Relaxed structures: Ge3Si3N8

In Ge3Si3N8, one Ge atom in 6 (site 1 of 3) was replaced by B or Ga. All runs used one cell of 28 atoms, in which the atoms and the lattice relaxed.

Ge3Si3N8 (Cc), relaxed in PBEsol (VASP):
{"group": "Cc", "cell": {"a": 8.013, "b": 13.871, "c": 5.777, "beta": 90.62}, "sites": [["Ge", "4a", 0.0349, 0.1266, 0.5052], ["Ge", "4a", 0.174, 0.0837, 0.0048], ["Ge", "4a", 0.3276, 0.2456, 0.3109], ["N", "4a", 0.005, 0.3371, 0.8555], ["N", "4a", 0.1583, 0.1656, 0.7593], ["N", "4a", 0.1599, 0.1589, 0.2611], ["N", "4a", 0.1847, 0.4978, 0.7705], ["N", "4a", 0.2812, 0.3327, 0.5432], ["N", "4a", 0.3411, 0.3054, 0.0265], ["N", "4a", 0.377, 0.0189, 0.0328], ["N", "4a", 0.4926, 0.4972, 0.5104], ["Si", "4a", 0.1997, 0.2878, 0.8026], ["Si", "4a", 0.2871, 0.458, 0.518], ["Si", "4a", 0.4768, 0.0403, 0.3031]]}

B substituting for Ge (site 1 of 3) in Ge3Si3N8 (Cc), 1 in 6, spin-polarized, relaxed in PBEsol (VASP):
28
Lattice="0.0485 -0.0079 5.6822 3.9437 -6.8837 0.0429 3.924 6.8723 0.0241" pbc="T T T"
Ge 3.612 -5.225 0.055
B 6.498 -1.175 0.132
Si 1.616 -0.599 0.108
N 3.827 6.701 0.073
N 5.181 -4.299 0.219
N 5.074 -0.37 0.188
N 1.733 -2.307 0.257
N 6.582 -2.031 1.451
N 2.525 -0.026 1.51
N 6.547 2.254 1.483
Si 2.349 -2.933 1.743
Si 4.196 -0.596 1.701
Ge 5.345 -3.355 1.775
N 3.904 -2.267 2.086
N 0.112 0.086 2.882
Si 1.775 0.621 2.935
Ge 6.497 1.151 2.898
Ge 3.594 5.175 2.933
N 5.124 4.182 3.023
N 4.925 0.231 3.056
N 1.847 2.361 3.085
N 2.769 -4.643 4.301
N 2.513 0.003 4.398
N 2.734 4.695 4.533
Si 4.2 0.48 4.638
Si 2.422 2.96 4.63
Ge 5.313 3.368 4.655
N 3.947 2.192 4.969

Ga substituting for Ge (site 1 of 3) in Ge3Si3N8 (Cc), 1 in 6, spin-polarized, relaxed in PBEsol (VASP):
28
Lattice="0.033 -0.0024 5.7459 4.0413 -6.9586 0.0254 4.0518 6.9646 0.0196" pbc="T T T"
Ge 3.794 -5.182 0.054
Si 1.735 -0.589 0.118
N 0.098 -0.015 0.061
N 5.332 -4.218 0.181
N 4.978 -0.223 0.224
N 1.791 -2.333 0.264
N 2.806 -4.653 1.521
N 2.8 4.706 1.499
N 2.541 -0.047 1.592
Ge 5.473 -3.401 1.829
Si 2.473 -2.953 1.761
Si 4.227 -0.54 1.756
N 4.035 -2.254 2.072
N 0.064 0.013 2.931
Ge 6.678 1.153 2.939
Ge 3.806 5.146 2.906
Si 1.728 0.583 2.995
N 5.04 0.279 3.087
N 1.756 2.315 3.139
N 5.393 4.254 3.064
N 2.789 4.638 4.324
N 2.572 0.036 4.44
N 6.808 2.187 4.428
Si 4.24 0.569 4.647
Si 2.454 2.972 4.615
Ge 5.473 3.408 4.704
N 4.022 2.284 4.923
Ga 6.676 -1.127 5.78
